Relaxed structures: Ar

Hydrostatic pressure was applied to Ar. The atoms and the lattice relaxed at each pressure.

Ar (Fm-3m), relaxed in HSE06+D3 (VASP):
{"group": "Fm-3m", "cell": {"a": 5.546}, "sites": [["Ar", "4a", 0, 0, 0]]}

Ar (Fm-3m), relaxed in rVV10 (Quantum ESPRESSO):
{"group": "Fm-3m", "cell": {"a": 5.148}, "sites": [["Ar", "4a", 0, 0, 0]]}

Ar (Fm-3m), relaxed in r2SCAN+D3(BJ) (our DFT code):
{"group": "Fm-3m", "cell": {"a": 5.296}, "sites": [["Ar", "4a", 0, 0, 0]]}

Ar (Fm-3m), relaxed in LDA (VASP):
{"group": "Fm-3m", "cell": {"a": 4.934}, "sites": [["Ar", "4a", 0, 0, 0]]}

Ar (Fm-3m), at 2 GPa, relaxed in HSE06+D3 (VASP):
{"group": "Fm-3m", "cell": {"a": 4.978}, "sites": [["Ar", "4a", 0, 0, 0]]}

Ar (Fm-3m), at 2 GPa, relaxed in rVV10 (Quantum ESPRESSO):
{"group": "Fm-3m", "cell": {"a": 4.82}, "sites": [["Ar", "4a", 0, 0, 0]]}

Ar (Fm-3m), at 2 GPa, relaxed in r2SCAN+D3(BJ) (our DFT code):
{"group": "Fm-3m", "cell": {"a": 4.865}, "sites": [["Ar", "4a", 0, 0, 0]]}

Ar (Fm-3m), at 2 GPa, relaxed in LDA (VASP):
{"group": "Fm-3m", "cell": {"a": 4.681}, "sites": [["Ar", "4a", 0, 0, 0]]}

Ar (Fm-3m), at 4 GPa, relaxed in HSE06+D3 (VASP):
{"group": "Fm-3m", "cell": {"a": 4.774}, "sites": [["Ar", "4a", 0, 0, 0]]}

Ar (Fm-3m), at 4 GPa, relaxed in rVV10 (Quantum ESPRESSO):
{"group": "Fm-3m", "cell": {"a": 4.674}, "sites": [["Ar", "4a", 0, 0, 0]]}

Ar (Fm-3m), at 4 GPa, relaxed in r2SCAN+D3(BJ) (our DFT code):
{"group": "Fm-3m", "cell": {"a": 4.7}, "sites": [["Ar", "4a", 0, 0, 0]]}

Ar (Fm-3m), at 4 GPa, relaxed in LDA (VASP):
{"group": "Fm-3m", "cell": {"a": 4.552}, "sites": [["Ar", "4a", 0, 0, 0]]}

Ar (Fm-3m), at 8 GPa, relaxed in HSE06+D3 (VASP):
{"group": "Fm-3m", "cell": {"a": 4.559}, "sites": [["Ar", "4a", 0, 0, 0]]}

Ar (Fm-3m), at 8 GPa, relaxed in rVV10 (Quantum ESPRESSO):
{"group": "Fm-3m", "cell": {"a": 4.502}, "sites": [["Ar", "4a", 0, 0, 0]]}

Ar (Fm-3m), at 8 GPa, relaxed in r2SCAN+D3(BJ) (our DFT code):
{"group": "Fm-3m", "cell": {"a": 4.512}, "sites": [["Ar", "4a", 0, 0, 0]]}

Ar (Fm-3m), at 8 GPa, relaxed in LDA (VASP):
{"group": "Fm-3m", "cell": {"a": 4.396}, "sites": [["Ar", "4a", 0, 0, 0]]}
